Relaxed structures: HfTi3Si2Ge2

In HfTi3Si2Ge2, every Ti atom was replaced by Zr or Ta. Each began in the structure of HfTi3Si2Ge2, and the atoms and the lattice relaxed within its symmetry.

HfTi3Si2Ge2 (Pm), relaxed in optB86b-vdW (VASP):
{"group": "Pm", "cell": {"a": 5.134, "b": 3.729, "c": 6.701, "beta": 90.33}, "sites": [["Ge", "1a", 0.5495, 0, 0.2061], ["Ge", "1b", 0.0448, 0.5, 0.7859], ["Hf", "1a", 0.066, 0, 0.0766], ["Si", "1a", 0.3591, 0, 0.6993], ["Si", "1b", 0.8501, 0.5, 0.3091], ["Ti", "1a", 0.8282, 0, 0.5704], ["Ti", "1b", 0.3287, 0.5, 0.4301], ["Ti", "1b", 0.5676, 0.5, 0.9224]]}

HfTi3Si2Ge2 (Pm), relaxed in PBEsol (CP2K):
{"group": "Pm", "cell": {"a": 5.128, "b": 3.72, "c": 6.682, "beta": 90.33}, "sites": [["Ge", "1a", 0.5495, 0, 0.2062], ["Ge", "1b", 0.0441, 0.5, 0.7855], ["Hf", "1a", 0.0659, 0, 0.077], ["Si", "1a", 0.3596, 0, 0.6995], ["Si", "1b", 0.8508, 0.5, 0.3091], ["Ti", "1a", 0.828, 0, 0.5704], ["Ti", "1b", 0.3287, 0.5, 0.4301], ["Ti", "1b", 0.5675, 0.5, 0.9222]]}

HfZr3Si2Ge2 (Pm), relaxed in optB86b-vdW (VASP):
{"group": "Pm", "cell": {"a": 5.345, "b": 3.858, "c": 7.014, "beta": 90.1}, "sites": [["Ge", "1a", 0.5523, 0, 0.7964], ["Ge", "1b", 0.0527, 0.5, 0.2026], ["Hf", "1a", 0.0692, 0, 0.9226], ["Si", "1a", 0.3479, 0, 0.296], ["Si", "1b", 0.8495, 0.5, 0.705], ["Zr", "1a", 0.8273, 0, 0.4299], ["Zr", "1b", 0.3264, 0.5, 0.571], ["Zr", "1b", 0.5687, 0.5, 0.0765]]}

HfZr3Si2Ge2 (Pm), relaxed in PBEsol (CP2K):
{"group": "Pm", "cell": {"a": 5.334, "b": 3.845, "c": 6.994, "beta": 90.09}, "sites": [["Ge", "1a", 0.5521, 0, 0.7962], ["Ge", "1b", 0.0519, 0.5, 0.2032], ["Hf", "1a", 0.0694, 0, 0.9222], ["Si", "1a", 0.3488, 0, 0.2962], ["Si", "1b", 0.85, 0.5, 0.7046], ["Zr", "1a", 0.827, 0, 0.4299], ["Zr", "1b", 0.3261, 0.5, 0.5709], ["Zr", "1b", 0.5686, 0.5, 0.0769]]}

HfTa3Si2Ge2 (Pm), relaxed in optB86b-vdW (VASP):
{"group": "Pm", "cell": {"a": 5.083, "b": 3.951, "c": 6.539, "beta": 90.67}, "sites": [["Ge", "1a", 0.552, 0, 0.2053], ["Ge", "1b", 0.0521, 0.5, 0.7927], ["Hf", "1a", 0.0621, 0, 0.0759], ["Si", "1a", 0.3523, 0, 0.6986], ["Si", "1b", 0.843, 0.5, 0.3045], ["Ta", "1a", 0.8366, 0, 0.5698], ["Ta", "1b", 0.3311, 0.5, 0.4291], ["Ta", "1b", 0.5649, 0.5, 0.9241]]}

HfTa3Si2Ge2 (Pm), relaxed in r2SCAN (VASP):
{"group": "Pm", "cell": {"a": 5.063, "b": 3.913, "c": 6.558, "beta": 90.67}, "sites": [["Ge", "1a", 0.5548, 0, 0.2061], ["Ge", "1b", 0.0551, 0.5, 0.7921], ["Hf", "1a", 0.0647, 0, 0.0759], ["Si", "1a", 0.3489, 0, 0.6995], ["Si", "1b", 0.84, 0.5, 0.3034], ["Ta", "1a", 0.8344, 0, 0.5698], ["Ta", "1b", 0.3285, 0.5, 0.429], ["Ta", "1b", 0.5675, 0.5, 0.9242]]}

HfTa3Si2Ge2 (Pm), relaxed in PBEsol (CP2K):
{"group": "Pm", "cell": {"a": 5.07, "b": 3.938, "c": 6.52, "beta": 90.69}, "sites": [["Ge", "1a", 0.5521, 0, 0.2056], ["Ge", "1b", 0.052, 0.5, 0.792], ["Hf", "1a", 0.0622, 0, 0.076], ["Si", "1a", 0.3523, 0, 0.6989], ["Si", "1b", 0.843, 0.5, 0.3044], ["Ta", "1a", 0.836, 0, 0.5701], ["Ta", "1b", 0.3314, 0.5, 0.4293], ["Ta", "1b", 0.5651, 0.5, 0.9237]]}

HfZr3Si2Ge2 (Pm), held on the lattice of HfTi3Si2Ge2, relaxed in PBE (Quantum ESPRESSO):
{"group": "Pm", "cell": {"a": 5.147, "b": 3.735, "c": 6.729, "beta": 90.36}, "sites": [["Ge", "1a", 0.5555, 0, 0.2051], ["Ge", "1b", 0.0567, 0.5, 0.7954], ["Hf", "1a", 0.0701, 0, 0.0773], ["Si", "1a", 0.3442, 0, 0.7054], ["Si", "1b", 0.8452, 0.5, 0.2941], ["Zr", "1a", 0.8254, 0, 0.5718], ["Zr", "1b", 0.3255, 0.5, 0.4278], ["Zr", "1b", 0.5714, 0.5, 0.9231]]}

HfZr3Si2Ge2 (Pm), held on the lattice of HfTi3Si2Ge2, relaxed in optB86b-vdW (VASP):
{"group": "Pm", "cell": {"a": 5.133, "b": 3.728, "c": 6.702, "beta": 90.31}, "sites": [["Ge", "1a", 0.5541, 0, 0.2044], ["Ge", "1b", 0.0553, 0.5, 0.7963], ["Hf", "1a", 0.0697, 0, 0.0775], ["Si", "1a", 0.3454, 0, 0.705], ["Si", "1b", 0.8468, 0.5, 0.2943], ["Zr", "1a", 0.8259, 0, 0.5718], ["Zr", "1b", 0.3259, 0.5, 0.4278], ["Zr", "1b", 0.5708, 0.5, 0.923]]}

HfZr3Si2Ge2 (Pm), held on the lattice of HfTi3Si2Ge2, relaxed in PBEsol (CP2K):
{"group": "Pm", "cell": {"a": 5.127, "b": 3.72, "c": 6.684, "beta": 90.3}, "sites": [["Ge", "1a", 0.5539, 0, 0.2044], ["Ge", "1b", 0.0547, 0.5, 0.7959], ["Hf", "1a", 0.0698, 0, 0.0778], ["Si", "1a", 0.346, 0, 0.7048], ["Si", "1b", 0.8472, 0.5, 0.2946], ["Zr", "1a", 0.8258, 0, 0.5718], ["Zr", "1b", 0.3259, 0.5, 0.4277], ["Zr", "1b", 0.5706, 0.5, 0.9228]]}
